Tetragonal CoPtNi6 from first principles

CoPtNi6 was derived from FePtNi6 (P4/mmm; itself made from Ni3Fe by substitution) by replacing Fe by Co.

How was it computed?
The geometry is from PBEsol (VASP, 500 eV cutoff) under symmetry constraints. Single-point runs followed with r2SCAN (VASP). Values from the machine-learned potential MACE-MPA-0 follow a separate relaxation.

Computing times, on virtual CPUs of a shared server
Method | k-points | One run
PBEsol (VASP) | 10×10×5 | 2.2 min on 4 CPUs
r2SCAN (VASP) | 10×10×5 | 7.8 min on 8 CPUs
MACE-MPA-0 | n/a | under 1 s on 1 CPU
One run is the wall time to compute the 8-atom cell from scratch, at fixed geometry with those k-points, plus any analysis of its bands, orbitals and charges, which differs between methods.

The density of states is a broadened average over interpolated bands, and can be 20% or more from the value at the Fermi level itself. Bulk CoPtNi6 was computed with parallel spins. At its relaxed geometry under PBEsol, one antiparallel start ends within 15 meV per magnetic atom, so the true order is left open.

What does the calculation predict?
Formation energy (eV/atom): PBEsol gives −0.025, MACE-MPA-0 gives −0.030
Spin moment per atom (μB): PBEsol gives 0.74, r2SCAN gives 0.83
Volume per atom (Å³): PBEsol gives 11.04, MACE-MPA-0 gives 11.62
Bulk modulus (GPa): MACE-MPA-0 gives 222
Density of states at E_F (states/eV per atom): PBEsol gives 1.46, r2SCAN gives 1.08

It has no band gap in PBEsol, and the states at the Fermi level are mainly Ni d.

What is known of its stability?
At 0 K, MACE-MPA-0 finds no imaginary vibration in a supercell of 32 atoms.

Where are the atoms?
The crystal is tetragonal, P4/mmm (No. 123), with a = 3.542 Å, c = 7.041 Å. Its sites are Co 1a (0, 0, 0); Ni 1c (1/2, 1/2, 0), 4i (0, 1/2, 0.238), 1d (1/2, 1/2, 1/2); Pt 1b (0, 0, 1/2).